Relaxed structures: SrH2PbO2Br2

Films of SrH2PbO2Br2 with (010) faces were cut to different thicknesses. Each has the bulk's composition, and bare surfaces. Indices refer to the conventional cell of the ordered crystal (Cm). The in-plane lattice was held at the bulk's, and all atoms relaxed.

SrH2PbO2Br2 (Cm), relaxed in r2SCAN:
{"group": "Cm", "cell": {"a": 11.566, "b": 4.08, "c": 7.51, "beta": 118.02}, "sites": [["Br", "2a", 0.088, 0.5, 0.389], ["Br", "2a", 0.2309, 0.5, 0.0384], ["H", "2a", 0.0412, 0, 0.6097], ["H", "2a", 0.2954, 0, 0.8308], ["O", "2a", 0.377, 0, 0.8246], ["O", "2a", 0.4702, 0.5, 0.6435], ["Pb", "2a", 0.3517, 0, 0.4978], ["Sr", "2a", 0.0022, 0, 0.9987]]}

The (010) surface of SrH2PbO2Br2 (Cm), 4.0 Å film, relaxed in r2SCAN:
16
Lattice="10.4184 0.0152 0 -1.5064 7.3576 0 0 0 15.0135" pbc="T T F"
H 0.406 6.718 4.682
O 0.023 6.574 5.549
Pb 0.656 4.59 6.531
H 4.787 1.034 6.604
Br 6.563 5.997 6.64
O 5.377 1.745 6.876
Br 8.68 2.472 7.078
Sr 0.266 0.172 7.254
Sr 4.722 3.858 7.759
Br 2.718 6.143 7.936
O -0.585 5.416 8.138
Br 2.107 2.311 8.374
H 9.243 4.72 8.41
Pb 6.618 0.919 8.483
O 5.986 2.903 9.465
H 6.369 3.047 10.331

The (010) surface of SrH2PbO2Br2 (Cm), 4.0 Å film, relaxed in PBEsol:
16
Lattice="10.3338 0.0008 0 -1.5042 7.2482 0 0 0 15.0135" pbc="T T F"
H 0.479 6.615 4.697
O 0.058 6.483 5.56
Pb 0.677 4.506 6.601
Br 6.476 5.895 6.623
H 4.653 0.994 6.673
O 5.285 1.716 6.854
Br 8.618 2.447 6.951
Sr 0.256 0.164 7.207
Sr 4.671 3.789 7.806
Br 2.699 6.071 8.063
O -0.634 5.339 8.16
H 9.068 4.618 8.341
Pb 6.596 0.883 8.413
Br 2.061 2.271 8.39
O 5.977 2.86 9.454
H 6.398 2.992 10.316

The (010) surface of SrH2PbO2Br2 (Cm), 6.0 Å film, relaxed in r2SCAN:
24
Lattice="10.4184 0.0152 0 -1.5064 7.3576 0 0 0 17.027" pbc="T T F"
H -0.836 6.814 5.642
Br 9.263 2.501 6.405
Br 6.723 6.075 6.362
O -0.299 6.634 6.422
Pb 0.699 4.653 6.484
Sr 4.778 3.812 6.642
H 4.658 0.779 6.66
O 5.252 1.531 6.729
Pb 6.676 1.161 8.513
Br 2.394 2.43 8.513
O 6.182 3.494 8.513
H 6.903 4.134 8.513
H 9.559 4.084 8.513
O -0.276 4.847 8.513
Br 3.17 5.908 8.513
Sr -1.436 7.307 8.513
O 5.252 1.531 10.298
H 4.658 0.779 10.367
Sr 4.778 3.812 10.385
Pb 0.699 4.653 10.543
Br 9.263 2.501 10.622
O -0.299 6.634 10.605
Br 6.723 6.075 10.665
H -0.836 6.814 11.385

The (010) surface of SrH2PbO2Br2 (Cm), 6.0 Å film, relaxed in PBEsol:
24
Lattice="10.3338 0.0008 0 -1.5042 7.2482 0 0 0 17.027" pbc="T T F"
H -1.137 6.469 5.769
O -0.352 6.513 6.35
Br 9.218 2.438 6.446
Br 6.681 6.039 6.417
Pb 0.721 4.578 6.49
H 4.705 0.745 6.646
O 5.263 1.537 6.711
Sr 4.732 3.776 6.655
Pb 6.688 1.19 8.513
Br 2.421 2.413 8.513
O 6.122 3.511 8.513
H 9.498 3.972 8.513
H 6.811 4.204 8.513
O -0.265 4.777 8.513
Br 3.154 5.866 8.513
Sr -1.339 7.213 8.513
O 5.263 1.537 10.316
H 4.705 0.745 10.381
Sr 4.732 3.776 10.372
Pb 0.721 4.578 10.537
Br 9.218 2.438 10.581
Br 6.681 6.039 10.61
O -0.352 6.513 10.677
H -1.137 6.469 11.258

The (010) surface of SrH2PbO2Br2 (Cm), 6.0 Å film, relaxed in HSE06:
24
Lattice="10.5944 -0.0377 0 -1.5693 7.3829 0 0 0 17.027" pbc="T T F"
H -0.922 6.773 5.642
Br 6.773 6.081 6.339
Br 9.462 2.461 6.365
O -0.387 6.595 6.419
Pb 0.683 4.657 6.478
H 4.759 0.788 6.621
O 5.334 1.547 6.729
Sr 4.845 3.821 6.651
Pb 6.742 1.163 8.513
Br 2.427 2.451 8.513
O 6.252 3.498 8.513
H -0.847 4.048 8.513
H 6.967 4.141 8.513
O -0.27 4.826 8.513
Br 3.251 5.908 8.513
Sr -1.484 7.279 8.513
O 5.334 1.547 10.298
H 4.759 0.788 10.406
Sr 4.845 3.821 10.376
Pb 0.683 4.657 10.549
O -0.387 6.595 10.608
Br 9.462 2.461 10.662
Br 6.773 6.081 10.688
H -0.922 6.773 11.385

The (010) surface of SrH2PbO2Br2 (Cm), 8.1 Å film, relaxed in r2SCAN:
32
Lattice="10.4184 0.0152 0 -1.5064 7.3576 0 0 0 19.0405" pbc="T T F"
H -0.689 6.597 5.37
O -0.199 6.55 6.197
Br 6.704 6.037 6.323
H 4.74 0.914 6.351
O 5.27 1.695 6.531
Br 9.125 2.341 6.569
Pb 0.673 4.537 6.645
Sr 4.677 3.938 6.853
Br 2.952 6.095 8.249
Sr -1.408 7.238 8.165
Pb 6.648 1.189 8.266
H 9.341 4.113 8.546
O -0.502 4.876 8.529
Br 2.447 2.416 8.561
O 5.961 3.412 8.777
H 6.692 4.027 8.923
H 2.236 0.34 10.117
O -0.002 7.083 10.264
H 4.885 0.427 10.494
O 5.46 1.205 10.511
Br 6.903 6.103 10.479
Br 8.914 2.424 10.791
Pb 0.685 4.86 10.774
Sr 4.554 3.567 10.876
Sr 0.221 0.252 12.187
Pb 6.635 0.865 12.395
O -0.692 5.366 12.509
Br 3.163 6.012 12.471
Br 2.248 2.35 12.718
H 9.196 4.6 12.689
O 5.764 2.878 12.844
H 5.273 2.925 13.67

The (010) surface of SrH2PbO2Br2 (Cm), 8.1 Å film, relaxed in PBEsol:
32
Lattice="10.3338 0.0008 0 -1.5042 7.2482 0 0 0 19.0405" pbc="T T F"
H -0.867 6.351 5.419
O -0.237 6.416 6.16
Br 6.634 5.996 6.343
H 4.689 0.879 6.427
O 5.228 1.678 6.556
Br 9.076 2.289 6.612
Pb 0.706 4.448 6.667
Sr 4.651 3.894 6.901
Br 2.904 6.049 8.218
Sr -1.381 7.103 8.152
Pb 6.628 1.17 8.284
Br 2.441 2.421 8.609
H 9.289 3.974 8.554
O -0.491 4.783 8.555
O 5.922 3.398 8.81
H 6.642 4.041 8.981
H 2.227 0.416 10.06
O 0.003 7.021 10.231
Br 6.855 6.046 10.432
H 4.874 0.349 10.486
O 5.428 1.16 10.486
Br 8.823 2.425 10.823
Pb 0.709 4.794 10.757
Sr 4.538 3.48 10.888
Sr 0.236 0.27 12.14
Pb 6.625 0.824 12.373
Br 3.157 5.913 12.429
O -0.691 5.302 12.485
H 9.104 4.503 12.614
Br 2.219 2.372 12.698
O 5.682 2.793 12.88
H 5.052 2.727 13.621

The (010) surface of SrH2PbO2Br2 (Cm), 8.1 Å film, relaxed in HSE06:
32
Lattice="10.5944 -0.0377 0 -1.5693 7.3829 0 0 0 19.0405" pbc="T T F"
H -0.68 6.358 5.146
O -0.322 6.31 6.033
Br 6.644 6.097 6.161
H 4.943 1.095 6.279
O 5.383 1.888 6.591
Br 9.381 2.195 6.579
Pb 0.729 4.433 6.592
Sr 4.725 4.074 7.06
Sr 9.042 6.982 7.957
Br 2.851 6.292 8.053
Pb 6.728 1.283 8.309
H 9.595 3.944 8.508
O -0.475 4.79 8.46
Br 2.521 2.569 8.719
O 5.984 3.435 8.979
H 6.698 4.031 9.236
H 2.185 0.359 9.805
O -0.098 7.145 10.061
Br 7.033 6.242 10.321
H 5.082 0.271 10.533
O 5.607 1.08 10.58
Pb 0.646 4.994 10.732
Br 8.933 2.582 10.987
Sr 4.529 3.309 11.084
Sr 0.213 0.402 11.98
Pb 6.81 0.722 12.449
O -0.699 5.598 12.45
Br 3.299 5.905 12.461
H 9.456 4.767 12.762
Br 2.132 2.425 12.879
O 5.76 2.6 13.007
H 5.402 2.648 13.894

The (010) surface of SrH2PbO2Br2 (Cm), 10.1 Å film, relaxed in r2SCAN:
40
Lattice="10.4184 0.0152 0 -1.5064 7.3576 0 0 0 21.054" pbc="T T F"
H -0.997 6.722 5.547
Br 6.686 6.112 6.347
O -0.366 6.649 6.272
H 4.787 0.762 6.481
Br 9.017 2.479 6.485
Pb 0.505 4.622 6.538
O 5.32 1.542 6.657
Sr 4.827 3.826 6.706
Br 2.379 2.322 8.336
Sr 0.069 0.018 8.373
Br 3.128 5.902 8.354
Pb 6.653 1.11 8.456
O -0.514 4.961 8.539
H 9.312 4.212 8.606
O 6.006 3.377 8.703
H 6.709 3.999 8.937
H 2.14 0.337 10.527
H 4.774 0.396 10.527
O 5.279 1.217 10.527
Br 9.286 2.295 10.527
Sr 4.37 3.514 10.527
Pb 0.781 4.861 10.527
Br 6.994 5.994 10.527
O -0.061 7.023 10.527
H 6.709 3.999 12.117
O 6.006 3.377 12.351
H 9.312 4.212 12.448
O -0.514 4.961 12.515
Pb 6.653 1.11 12.598
Sr 0.069 0.018 12.681
Br 2.379 2.322 12.718
Br 3.128 5.902 12.7
Sr 4.827 3.826 14.348
O 5.32 1.542 14.397
Pb 0.505 4.622 14.516
H 4.787 0.762 14.573
Br 9.017 2.479 14.569
Br 6.686 6.112 14.707
O -0.366 6.649 14.782
H -0.997 6.722 15.507

The (010) surface of SrH2PbO2Br2 (Cm), 10.1 Å film, relaxed in PBEsol:
40
Lattice="10.3338 0.0008 0 -1.5042 7.2482 0 0 0 21.054" pbc="T T F"
H -1.233 6.447 5.704
O -0.436 6.515 6.269
Br 6.615 6.063 6.393
Br 8.966 2.411 6.548
H 4.742 0.728 6.552
Pb 0.521 4.537 6.59
O 5.284 1.525 6.672
Sr 4.778 3.779 6.74
Sr 0.1 0.005 8.405
Br 2.361 2.306 8.364
Br 3.107 5.842 8.36
Pb 6.645 1.109 8.465
O -0.516 4.867 8.597
O 5.961 3.374 8.714
H 9.264 4.059 8.674
H 6.643 4.032 8.968
H 4.791 0.344 10.527
H 2.158 0.391 10.527
O 5.266 1.197 10.527
Br 9.23 2.239 10.527
Sr 4.347 3.456 10.527
Pb 0.834 4.781 10.527
Br 6.906 5.932 10.527
O -0.034 6.944 10.527
H 6.643 4.032 12.086
O 5.961 3.374 12.34
H 9.264 4.059 12.38
O -0.516 4.867 12.456
Sr 0.1 0.005 12.649
Pb 6.645 1.109 12.589
Br 2.361 2.306 12.69
Br 3.107 5.842 12.694
Sr 4.778 3.779 14.314
O 5.284 1.525 14.382
H 4.742 0.728 14.502
Br 8.966 2.411 14.506
Pb 0.521 4.537 14.464
Br 6.615 6.063 14.661
O -0.436 6.515 14.785
H -1.233 6.447 15.35

The (010) surface of SrH2PbO2Br2 (Cm), 10.1 Å film, relaxed in HSE06:
40
Lattice="10.5944 -0.0377 0 -1.5693 7.3829 0 0 0 21.054" pbc="T T F"
H -1.133 6.66 5.545
Br 6.716 6.145 6.311
O -0.489 6.604 6.256
H 4.908 0.788 6.448
Br 9.186 2.451 6.462
Pb 0.469 4.629 6.53
O 5.421 1.569 6.661
Sr 4.905 3.846 6.731
Br 2.402 2.316 8.297
Pb 6.756 1.117 8.44
Br 3.195 5.889 8.352
Sr -1.486 7.368 8.372
H 9.499 4.163 8.638
O -0.51 4.965 8.552
O 6.061 3.369 8.733
H 6.737 4.002 9.006
H 2.152 0.343 10.527
H 4.934 0.318 10.527
O 5.393 1.163 10.527
Br 9.491 2.233 10.527
Sr 4.384 3.395 10.527
Pb 0.792 4.906 10.527
Br 7.123 5.994 10.527
O -0.091 7.039 10.527
H 6.737 4.002 12.048
O 6.061 3.369 12.321
H 9.499 4.163 12.416
O -0.51 4.965 12.502
Pb 6.756 1.117 12.614
Br 3.195 5.889 12.702
Sr -1.486 7.368 12.682
Br 2.402 2.316 12.757
Sr 4.905 3.846 14.323
O 5.421 1.569 14.393
Pb 0.469 4.629 14.524
H 4.908 0.788 14.606
Br 9.186 2.451 14.592
Br 6.716 6.145 14.743
O -0.489 6.604 14.798
H -1.133 6.66 15.509
